Relaxed structures: In4GeSb2Te

In In4GeSb2Te, every Sb atom was replaced by P or Bi. Each began in the structure of In4GeSb2Te, and the atoms and the lattice relaxed within its symmetry.

In4GeSb2Te (I-42m), relaxed in r2SCAN (VASP):
{"group": "I-42m", "cell": {"a": 6.478, "c": 12.965}, "sites": [["Ge", "2a", 0, 0, 0], ["In", "8i", 0.2281, 0.2281, 0.8774], ["Sb", "4d", 0, 0.5, 0.25], ["Te", "2b", 0, 0, 0.5]]}

In4GeSb2Te (I-42m), relaxed in PBEsol (VASP):
{"group": "I-42m", "cell": {"a": 6.441, "c": 12.91}, "sites": [["Ge", "2a", 0, 0, 0], ["In", "8i", 0.229, 0.229, 0.8775], ["Sb", "4d", 0, 0.5, 0.25], ["Te", "2b", 0, 0, 0.5]]}

In4GeSb2Te (I-42m), relaxed in SG4 (VASP):
{"group": "I-42m", "cell": {"a": 6.433, "c": 12.898}, "sites": [["Ge", "2a", 0, 0, 0], ["In", "8i", 0.2291, 0.2291, 0.8776], ["Sb", "4d", 0, 0.5, 0.25], ["Te", "2b", 0, 0, 0.5]]}

In4GeSb2Te (I-42m), relaxed in HSE06 (VASP):
{"group": "I-42m", "cell": {"a": 6.475, "c": 12.971}, "sites": [["Ge", "2a", 0, 0, 0], ["In", "8i", 0.2287, 0.2287, 0.8772], ["Sb", "4d", 0, 0.5, 0.25], ["Te", "2b", 0, 0, 0.5]]}

In4GeSb2Te (I-42m), relaxed in LDA (SIESTA):
{"group": "I-42m", "cell": {"a": 6.392, "c": 12.799}, "sites": [["Ge", "2a", 0, 0, 0], ["In", "8i", 0.2292, 0.2292, 0.8776], ["Sb", "4d", 0, 0.5, 0.25], ["Te", "2b", 0, 0, 0.5]]}

In4GeP2Te (I-42m), relaxed in PBEsol (VASP):
{"group": "I-42m", "cell": {"a": 6.1, "c": 12.306}, "sites": [["Ge", "2a", 0, 0, 0], ["In", "8i", 0.2291, 0.2291, 0.8652], ["P", "4d", 0, 0.5, 0.25], ["Te", "2b", 0, 0, 0.5]]}

In4GeP2Te (I-42m), relaxed in HSE06 (VASP):
{"group": "I-42m", "cell": {"a": 6.126, "c": 12.35}, "sites": [["Ge", "2a", 0, 0, 0], ["In", "8i", 0.2291, 0.2291, 0.8653], ["P", "4d", 0, 0.5, 0.25], ["Te", "2b", 0, 0, 0.5]]}

In4GeP2Te (I-42m), relaxed in LDA (SIESTA):
{"group": "I-42m", "cell": {"a": 6.065, "c": 12.215}, "sites": [["Ge", "2a", 0, 0, 0], ["In", "8i", 0.2293, 0.2293, 0.8657], ["P", "4d", 0, 0.5, 0.25], ["Te", "2b", 0, 0, 0.5]]}

In4GeBi2Te (I-42m), relaxed in PBEsol (VASP):
{"group": "I-42m", "cell": {"a": 6.533, "c": 13.137}, "sites": [["Bi", "4d", 0, 0.5, 0.25], ["Ge", "2a", 0, 0, 0], ["In", "8i", 0.2292, 0.2292, 0.8808], ["Te", "2b", 0, 0, 0.5]]}

In4GeBi2Te (I-42m), relaxed in SG4 (VASP):
{"group": "I-42m", "cell": {"a": 6.525, "c": 13.128}, "sites": [["Bi", "4d", 0, 0.5, 0.25], ["Ge", "2a", 0, 0, 0], ["In", "8i", 0.2292, 0.2292, 0.881], ["Te", "2b", 0, 0, 0.5]]}

In4GeBi2Te (I-42m), relaxed in HSE06 (VASP):
{"group": "I-42m", "cell": {"a": 6.572, "c": 13.21}, "sites": [["Bi", "4d", 0, 0.5, 0.25], ["Ge", "2a", 0, 0, 0], ["In", "8i", 0.2288, 0.2288, 0.8804], ["Te", "2b", 0, 0, 0.5]]}

In4GeBi2Te (I-42m), relaxed in LDA (SIESTA):
{"group": "I-42m", "cell": {"a": 6.484, "c": 13.023}, "sites": [["Bi", "4d", 0, 0.5, 0.25], ["Ge", "2a", 0, 0, 0], ["In", "8i", 0.2292, 0.2292, 0.8809], ["Te", "2b", 0, 0, 0.5]]}

In4GeBi2Te (I-42m), held on the lattice of In4GeSb2Te, relaxed in r2SCAN (VASP):
{"group": "I-42m", "cell": {"a": 6.478, "c": 12.966}, "sites": [["Bi", "4d", 0, 0.5, 0.25], ["Ge", "2a", 0, 0, 0], ["In", "8i", 0.2286, 0.2286, 0.8809], ["Te", "2b", 0, 0, 0.5]]}

In4GeBi2Te (I-42m), held on the lattice of In4GeSb2Te, relaxed in PBEsol (VASP):
{"group": "I-42m", "cell": {"a": 6.441, "c": 12.91}, "sites": [["Bi", "4d", 0, 0.5, 0.25], ["Ge", "2a", 0, 0, 0], ["In", "8i", 0.2295, 0.2295, 0.8811], ["Te", "2b", 0, 0, 0.5]]}

In4GeBi2Te (I-42m), held on the lattice of In4GeSb2Te, relaxed in HSE06 (VASP):
{"group": "I-42m", "cell": {"a": 6.475, "c": 12.971}, "sites": [["Bi", "4d", 0, 0.5, 0.25], ["Ge", "2a", 0, 0, 0], ["In", "8i", 0.2292, 0.2292, 0.8807], ["Te", "2b", 0, 0, 0.5]]}

In4GeBi2Te (I-42m), held on the lattice of In4GeSb2Te, relaxed in LDA (SIESTA):
{"group": "I-42m", "cell": {"a": 6.391, "c": 12.802}, "sites": [["Bi", "4d", 0, 0.5, 0.25], ["Ge", "2a", 0, 0, 0], ["In", "8i", 0.2296, 0.2296, 0.8812], ["Te", "2b", 0, 0, 0.5]]}
